Trigonal Ti2CoNi2Si4 from first principles

The starting structure is that of NiSi2 (Fm-3m), with 1/3 of the Ni replaced by Co and 1/3 of the Si replaced by Ti in one ordered arrangement.

Method
The geometry is from r2SCAN (our DFT code, 500 eV cutoff) under symmetry constraints. Single-point runs followed with the hybrid HSE06 (our DFT code) and the hybrid HSE12s+SOC (our DFT code). Values from PBEsol (our DFT code) follow a separate relaxation.

Computing times, on virtual CPUs of a shared AMD EPYC server
Method | k-points | One run
r2SCAN (our DFT code) | 9×9×3 | 28 s on 1 CPU
r2SCAN (VASP) | 9×9×3 | not given
PBEsol (our DFT code) | 9×9×3 | 17 s on 1 CPU
r2SCAN+rVV10 (VASP) | 9×9×3 | not given
HSE06 (our DFT code) | 9×9×3 | 49 s on 4 CPUs
HSE12s+SOC (our DFT code) | 9×9×3 | 2.3 min on 16 CPUs
RPA@r2SCAN (VASP) | n/a | not given
One run is the wall time to compute the 9-atom cell from scratch, at fixed geometry with those k-points, plus any analysis of its bands, orbitals and charges, which differs between methods. The RPA's time for a cell covers about twenty starts of its program, on the primitive cell and several k-meshes, which count as one run.

The properties listed below are for a state with no moment on Co or Ni. HSE06 tends to make a metal's bands too wide and its moments too large, so a GGA is often nearer to measurement. HSE12s+SOC tends to make a metal's bands too wide and its moments too large, so a GGA is often nearer to measurement. HSE12s is a refit of the screened hybrid HSE06, with more exact exchange of half the range. The density of states is a broadened average over interpolated bands, and can be 20% or more from the value at the Fermi level itself. The k-mesh alone can make changes of about 3% in the density of states, so its trend here is hardly resolved.

Structure
The crystal is trigonal (P-3m1). Its primitive cell in POSCAR format:
Ti2CoNi2Si4
1.0
3.8685 0 0
-1.9342 3.3502 0
0 0 9.5763
Si Ti Co Ni
4 2 1 2
Direct
0.6667 0.3333 0.9208
0.3333 0.6667 0.5819
0.6667 0.3333 0.4181
0.3333 0.6667 0.0792
0 0 0.7526
0 0 0.2474
0 0 0
0.6667 0.3333 0.6604
0.3333 0.6667 0.3396

Properties
Property | Method and value
Formation energy (eV/atom) | r2SCAN gives −0.540, PBEsol gives −0.607
Volume per atom (Å³) | r2SCAN gives 13.79, PBEsol gives 13.65
Bulk modulus (GPa) | PBEsol gives 168
Density of states at E_F (states/eV per atom) | r2SCAN gives 0.65, HSE06 gives 0.59, PBEsol gives 0.63, HSE12s+SOC gives 0.59
Shear modulus (GPa) | PBEsol gives 51
Debye temperature from elasticity (K) | PBEsol gives 441

It has no band gap in r2SCAN. It has none in HSE06 or HSE12s+SOC either.

Stability
At 0 K, PBEsol finds no imaginary vibration at the zone centre. The RPA's numerical error is about 5 meV per atom in a crystal with a clear gap and 15 in one without, or at times three times that, so it doesn't resolve smaller differences. Its formation energies count from magnetic elements whose own energies can be 0.1 to 0.2 eV per atom off. In RPA@r2SCAN (VASP), at the r2SCAN geometry, this crystal's formation energy from the elements is −0.428 eV/atom.